Computed properties of ZrNbAs2 (P-6m2)

ZrNbAs2 was modelled from ZrTiAs2 (P-6m2) by replacing Ti by Nb.

How was it computed?
We optimised the atoms and lattice with plane-wave r2SCAN in our DFT code, keeping the symmetry. For comparison we relaxed it with the hybrid HSE06 (our DFT code), PBEsol (our DFT code) and the machine-learned potential PET-OMat-S.

Computing times, on virtual CPUs of a shared Intel Xeon server
Method | k-points | One run
r2SCAN (our DFT code) | 12×12×3 | 1.9 min on 1 CPU
r2SCAN (VASP) | 12×12×3 | not given
PBEsol (our DFT code) | 12×12×3 | 75 s on 1 CPU
MS-PBEl (VASP) | 12×12×3 | not given
r2SCAN+rVV10 (VASP) | 12×12×3 | not given
HSE06 (our DFT code) | 10×10×3 | 90 s on 8 CPUs
PET-OMat-S | n/a | under 1 s on 1 CPU
PBEsol+DMFT (w2dynamics) | 12×12×4 | not given
One run is the wall time to compute the 8-atom cell from scratch, at fixed geometry with those k-points, plus any analysis of its bands, orbitals and charges, which differs between methods. DMFT's k-points and times are for primitive cells, which can have fewer atoms, and one run covers its bands and all the iterations of its loop.

A machine-learned potential finds that this structure, once disturbed, distorts and gains at least 35 meV per atom. HSE06 tends to make a metal's bands too wide and its moments too large, so a GGA is often nearer to measurement. The density of states is a broadened average over interpolated bands, and can be 20% or more from the value at the Fermi level itself.

Where are the atoms?
The crystal is hexagonal (P-6m2). Its primitive cell in extended XYZ format, in Å:
8
Lattice="3.7898 0 0 -1.8949 3.2821 0 0 0 12.4131" pbc="T T T"
Nb 0 2.188 1.614
Nb 0 2.188 10.799
As 0 0 0
As 0 2.188 6.207
As 1.895 1.094 2.986
As 1.895 1.094 9.427
Zr 0 0 4.475
Zr 0 0 7.938

What is known of its stability?
At 0 K, PBEsol finds no imaginary vibration at the zone centre, though PET-OMat-S finds it unstable, with imaginary vibration in a supercell of 32 atoms (down to 84i cm⁻¹).

What does the calculation predict?
Property | r2SCAN | HSE06 | PBEsol | PET-OMat-S
Formation energy (eV/atom) | −0.938 | −0.943 | −0.845 | −0.772
Volume per atom (Å³) | 19.30 | 18.97 | 18.76 | 19.53
Bulk modulus (GPa) | n/a | n/a | 144 | 128
Density of states at E_F (states/eV per atom) | 0.51 | 0.40 | 0.53 | n/a
Shear modulus (GPa) | n/a | n/a | 68 | 59
Debye temperature from elasticity (K) | n/a | n/a | 380 | 357
Highest phonon at Γ (cm⁻¹) | n/a | n/a | 274 | 262

It has no band gap in r2SCAN, and the states at the Fermi level are mainly Nb d and Zr d. It has none in HSE06 either. Dynamical mean-field theory (PBEsol+DMFT in w2dynamics; U = 3 eV and J = 0.48 eV on Nb d; a static U of 2 eV on As p) describes the paramagnet at 600 K. Such results depend on U and J, and some true Mott insulators stay metals. The paramagnet is a Fermi liquid. It has a mass enhancement of 1.1 and no large unscreened d moment.